Relaxed structures: LaCuO2

A uniaxial stress strained LaCuO2 along [11-20]. Positive strain is tensile. The atoms and the rest of the lattice relaxed, so that the only stress is the imposed one.

LaCuO2 (R-3m), relaxed in LDA (our DFT code):
{"group": "R-3m", "cell": {"a": 3.796, "c": 16.55}, "sites": [["Cu", "3b", 0, 0, 0.5], ["La", "3a", 0, 0, 0], ["O", "6c", 0, 0, 0.3933]]}

LaCuO2 (R-3m), relaxed in MS1 (VASP):
{"group": "R-3m", "cell": {"a": 3.85, "c": 16.975}, "sites": [["Cu", "3b", 0, 0, 0.5], ["La", "3a", 0, 0, 0], ["O", "6c", 0, 0, 0.3932]]}

LaCuO2 (R-3m), relaxed in SCAN0 (VASP):
{"group": "R-3m", "cell": {"a": 3.819, "c": 16.944}, "sites": [["Cu", "3b", 0, 0, 0.5], ["La", "3a", 0, 0, 0], ["O", "6c", 0, 0, 0.3939]]}

LaCuO2 (R-3m), +1% uniaxial strain along [11-20], relaxed in HSE06 (our DFT code):
{"group": "C2/m", "cell": {"a": 6.622, "b": 3.873, "c": 6.072, "beta": 111.13}, "sites": [["Cu", "2d", 0, 0.5, 0.5], ["La", "2a", 0, 0, 0], ["O", "4i", 0.1062, 0.5, 0.8191]]}

LaCuO2 (R-3m), +1% uniaxial strain along [11-20], relaxed in PBEsol (VASP):
{"group": "C2/m", "cell": {"a": 6.595, "b": 3.857, "c": 5.998, "beta": 111.33}, "sites": [["Cu", "2d", 0, 0.5, 0.5], ["La", "2a", 0, 0, 0], ["O", "4i", 0.1067, 0.5, 0.8212]]}

LaCuO2 (R-3m), +1% uniaxial strain along [11-20], relaxed in r2SCAN (our DFT code):
{"group": "C2/m", "cell": {"a": 6.653, "b": 3.891, "c": 6.03, "beta": 111.38}, "sites": [["Cu", "2d", 0, 0.5, 0.5], ["La", "2a", 0, 0, 0], ["O", "4i", 0.1063, 0.5, 0.8196]]}

LaCuO2 (R-3m), +1% uniaxial strain along [11-20], relaxed in LDA (our DFT code):
{"group": "C2/m", "cell": {"a": 6.555, "b": 3.834, "c": 5.912, "beta": 111.47}, "sites": [["Cu", "2d", 0, 0.5, 0.5], ["La", "2a", 0, 0, 0], ["O", "4i", 0.1066, 0.5, 0.8208]]}

LaCuO2 (R-3m), +1% uniaxial strain along [11-20], relaxed in MS1 (VASP):
{"group": "C2/m", "cell": {"a": 6.65, "b": 3.889, "c": 6.059, "beta": 111.33}, "sites": [["Cu", "2d", 0, 0.5, 0.5], ["La", "2a", 0, 0, 0], ["O", "4i", 0.1067, 0.5, 0.8211]]}

LaCuO2 (R-3m), +1% uniaxial strain along [11-20], relaxed in SCAN0 (VASP):
{"group": "C2/m", "cell": {"a": 6.593, "b": 3.857, "c": 6.04, "beta": 111.12}, "sites": [["Cu", "2d", 0, 0.5, 0.5], ["La", "2a", 0, 0, 0], ["O", "4i", 0.1061, 0.5, 0.8191]]}

LaCuO2 (R-3m), +1% uniaxial strain along [11-20], relaxed in WC (SIESTA):
{"group": "C2/m", "cell": {"a": 6.604, "b": 3.863, "c": 6.01, "beta": 111.26}, "sites": [["Cu", "2d", 0, 0.5, 0.5], ["La", "2a", 0, 0, 0], ["O", "4i", 0.1069, 0.5, 0.822]]}

LaCuO2 (R-3m), +2% uniaxial strain along [11-20], relaxed in HSE06 (our DFT code):
{"group": "C2/m", "cell": {"a": 6.602, "b": 3.912, "c": 6.051, "beta": 110.96}, "sites": [["Cu", "2d", 0, 0.5, 0.5], ["La", "2a", 0, 0, 0], ["O", "4i", 0.1064, 0.5, 0.8198]]}

LaCuO2 (R-3m), +2% uniaxial strain along [11-20], relaxed in PBEsol (VASP):
{"group": "C2/m", "cell": {"a": 6.574, "b": 3.896, "c": 5.977, "beta": 111.18}, "sites": [["Cu", "2d", 0, 0.5, 0.5], ["La", "2a", 0, 0, 0], ["O", "4i", 0.1066, 0.5, 0.8219]]}

LaCuO2 (R-3m), +2% uniaxial strain along [11-20], relaxed in r2SCAN (our DFT code):
{"group": "C2/m", "cell": {"a": 6.632, "b": 3.93, "c": 6.008, "beta": 111.21}, "sites": [["Cu", "2d", 0, 0.5, 0.5], ["La", "2a", 0, 0, 0], ["O", "4i", 0.1064, 0.5, 0.8203]]}

LaCuO2 (R-3m), +2% uniaxial strain along [11-20], relaxed in LDA (our DFT code):
{"group": "C2/m", "cell": {"a": 6.534, "b": 3.872, "c": 5.888, "beta": 111.27}, "sites": [["Cu", "2d", 0, 0.5, 0.5], ["La", "2a", 0, 0, 0], ["O", "4i", 0.1066, 0.5, 0.8216]]}

LaCuO2 (R-3m), +2% uniaxial strain along [11-20], relaxed in MS1 (VASP):
{"group": "C2/m", "cell": {"a": 6.631, "b": 3.928, "c": 6.04, "beta": 111.21}, "sites": [["Cu", "2d", 0, 0.5, 0.5], ["La", "2a", 0, 0, 0], ["O", "4i", 0.1068, 0.5, 0.8218]]}

LaCuO2 (R-3m), +2% uniaxial strain along [11-20], relaxed in SCAN0 (VASP):
{"group": "C2/m", "cell": {"a": 6.573, "b": 3.896, "c": 6.009, "beta": 110.78}, "sites": [["Cu", "2d", 0, 0.5, 0.5], ["La", "2a", 0, 0, 0], ["O", "4i", 0.1067, 0.5, 0.8198]]}

LaCuO2 (R-3m), +2% uniaxial strain along [11-20], relaxed in WC (SIESTA):
{"group": "C2/m", "cell": {"a": 6.585, "b": 3.901, "c": 5.985, "beta": 111.07}, "sites": [["Cu", "2d", 0, 0.5, 0.5], ["La", "2a", 0, 0, 0], ["O", "4i", 0.1069, 0.5, 0.8228]]}

LaCuO2 (R-3m), +3% uniaxial strain along [11-20], relaxed in HSE06 (our DFT code):
{"group": "C2/m", "cell": {"a": 6.583, "b": 3.95, "c": 6.03, "beta": 110.78}, "sites": [["Cu", "2d", 0, 0.5, 0.5], ["La", "2a", 0, 0, 0], ["O", "4i", 0.1066, 0.5, 0.8205]]}

LaCuO2 (R-3m), +3% uniaxial strain along [11-20], relaxed in PBEsol (VASP):
{"group": "C2/m", "cell": {"a": 6.554, "b": 3.934, "c": 5.955, "beta": 111.01}, "sites": [["Cu", "2d", 0, 0.5, 0.5], ["La", "2a", 0, 0, 0], ["O", "4i", 0.1066, 0.5, 0.8227]]}

LaCuO2 (R-3m), +3% uniaxial strain along [11-20], relaxed in r2SCAN (our DFT code):
{"group": "C2/m", "cell": {"a": 6.612, "b": 3.968, "c": 5.985, "beta": 111.03}, "sites": [["Cu", "2d", 0, 0.5, 0.5], ["La", "2a", 0, 0, 0], ["O", "4i", 0.1065, 0.5, 0.821]]}

LaCuO2 (R-3m), +3% uniaxial strain along [11-20], relaxed in LDA (our DFT code):
{"group": "C2/m", "cell": {"a": 6.514, "b": 3.91, "c": 5.864, "beta": 111.06}, "sites": [["Cu", "2d", 0, 0.5, 0.5], ["La", "2a", 0, 0, 0], ["O", "4i", 0.1067, 0.5, 0.8224]]}

LaCuO2 (R-3m), +3% uniaxial strain along [11-20], relaxed in MS1 (VASP):
{"group": "C2/m", "cell": {"a": 6.612, "b": 3.966, "c": 6.019, "beta": 111.05}, "sites": [["Cu", "2d", 0, 0.5, 0.5], ["La", "2a", 0, 0, 0], ["O", "4i", 0.107, 0.5, 0.8225]]}

LaCuO2 (R-3m), +3% uniaxial strain along [11-20], relaxed in SCAN0 (VASP):
{"group": "C2/m", "cell": {"a": 6.554, "b": 3.934, "c": 5.98, "beta": 110.45}, "sites": [["Cu", "2d", 0, 0.5, 0.5], ["La", "2a", 0, 0, 0], ["O", "4i", 0.1073, 0.5, 0.8205]]}

LaCuO2 (R-3m), +3% uniaxial strain along [11-20], relaxed in WC (SIESTA):
{"group": "C2/m", "cell": {"a": 6.564, "b": 3.939, "c": 5.961, "beta": 110.85}, "sites": [["Cu", "2d", 0, 0.5, 0.5], ["La", "2a", 0, 0, 0], ["O", "4i", 0.1069, 0.5, 0.8236]]}

LaCuO2 (R-3m), +3% uniaxial strain along [11-20], other dimensions held, relaxed in HSE06 (our DFT code):
{"group": "C2/m", "cell": {"a": 6.642, "b": 3.95, "c": 6.094, "beta": 111.3}, "sites": [["Cu", "2d", 0, 0.5, 0.5], ["La", "2a", 0, 0, 0], ["O", "4i", 0.1056, 0.5, 0.8198]]}

LaCuO2 (R-3m), +3% uniaxial strain along [11-20], other dimensions held, relaxed in PBEsol (VASP):
{"group": "C2/m", "cell": {"a": 6.615, "b": 3.934, "c": 6.02, "beta": 111.49}, "sites": [["Cu", "2d", 0, 0.5, 0.5], ["La", "2a", 0, 0, 0], ["O", "4i", 0.1059, 0.5, 0.8218]]}

LaCuO2 (R-3m), +3% uniaxial strain along [11-20], other dimensions held, relaxed in r2SCAN (our DFT code):
{"group": "C2/m", "cell": {"a": 6.673, "b": 3.968, "c": 6.053, "beta": 111.56}, "sites": [["Cu", "2d", 0, 0.5, 0.5], ["La", "2a", 0, 0, 0], ["O", "4i", 0.1055, 0.5, 0.8201]]}

LaCuO2 (R-3m), +3% uniaxial strain along [11-20], other dimensions held, relaxed in LDA (our DFT code):
{"group": "C2/m", "cell": {"a": 6.575, "b": 3.91, "c": 5.936, "beta": 111.67}, "sites": [["Cu", "2d", 0, 0.5, 0.5], ["La", "2a", 0, 0, 0], ["O", "4i", 0.1055, 0.5, 0.8214]]}

LaCuO2 (R-3m), +3% uniaxial strain along [11-20], other dimensions held, relaxed in MS1 (VASP):
{"group": "C2/m", "cell": {"a": 6.669, "b": 3.966, "c": 6.079, "beta": 111.45}, "sites": [["Cu", "2d", 0, 0.5, 0.5], ["La", "2a", 0, 0, 0], ["O", "4i", 0.1063, 0.5, 0.8217]]}

LaCuO2 (R-3m), +3% uniaxial strain along [11-20], other dimensions held, relaxed in SCAN0 (VASP):
{"group": "C2/m", "cell": {"a": 6.615, "b": 3.934, "c": 6.064, "beta": 111.32}, "sites": [["Cu", "2d", 0, 0.5, 0.5], ["La", "2a", 0, 0, 0], ["O", "4i", 0.1053, 0.5, 0.8198]]}

LaCuO2 (R-3m), +3% uniaxial strain along [11-20], other dimensions held, relaxed in WC (SIESTA):
{"group": "C2/m", "cell": {"a": 6.624, "b": 3.939, "c": 6.035, "beta": 111.46}, "sites": [["Cu", "2d", 0, 0.5, 0.5], ["La", "2a", 0, 0, 0], ["O", "4i", 0.1057, 0.5, 0.8227]]}
